Relaxed structures: YGe

Films of YGe with (010) faces were cut to different thicknesses. Each has the bulk's composition, and bare surfaces. The in-plane lattice was held at the bulk's, and all atoms relaxed.

The (010) surface of YGe (Cmcm), 5.4 Å film, relaxed in PBE (GPAW):
4
Lattice="3.9667 0 0 0 4.2859 0 0 0 15.9763" pbc="T T F"
Y 2.975 2.143 6.599
Ge 0.992 0 6.978
Ge 2.975 0 8.998
Y 0.992 2.143 9.377

The (010) surface of YGe (Cmcm), 16.1 Å film, relaxed in PBE (GPAW):
12
Lattice="3.9667 0 0 0 4.2859 0 0 0 26.7329" pbc="T T F"
Y 2.975 2.143 6.598
Ge 0.992 0 6.989
Ge 2.975 0 8.909
Y 0.992 2.143 9.469
Y 2.975 0 11.876
Ge 0.992 2.143 12.457
Ge 2.975 2.143 14.276
Y 0.992 0 14.857
Y 2.975 2.143 17.264
Ge 0.992 0 17.824
Ge 2.975 0 19.744
Y 0.992 2.143 20.135

The (010) surface of YGe (Cmcm), 21.5 Å film, relaxed in PBE (GPAW):
16
Lattice="3.9667 0 0 0 4.2859 0 0 0 32.1112" pbc="T T F"
Y 2.975 2.143 6.599
Ge 0.992 0 6.988
Ge 2.975 0 8.909
Y 0.992 2.143 9.468
Y 2.975 0 11.877
Ge 0.992 2.143 12.456
Ge 2.975 2.143 14.277
Y 0.992 0 14.862
Y 2.975 2.143 17.249
Ge 0.992 0 17.834
Ge 2.975 0 19.655
Y 0.992 2.143 20.234
Y 2.975 0 22.643
Ge 0.992 2.143 23.203
Ge 2.975 2.143 25.123
Y 0.992 0 25.513
